Relaxed structures: Ge5S2Se2Te

In Ge5S2Se2Te, every Ge atom was replaced by Cd, Sn or Pb. Each began in the structure of Ge5S2Se2Te, and the atoms and the lattice relaxed within its symmetry.

Sn5S2Se2Te (R-3m), held on the lattice of Ge5S2Se2Te, relaxed in PBEsol (VASP):
{"group": "R-3m", "cell": {"a": 3.923, "c": 47.876}, "sites": [["S", "6c", 0, 0, 0.3031], ["Se", "6c", 0, 0, 0.0942], ["Sn", "3a", 0, 0, 0], ["Sn", "6c", 0, 0, 0.2053], ["Sn", "6c", 0, 0, 0.3938], ["Te", "3b", 0, 0, 0.5]]}
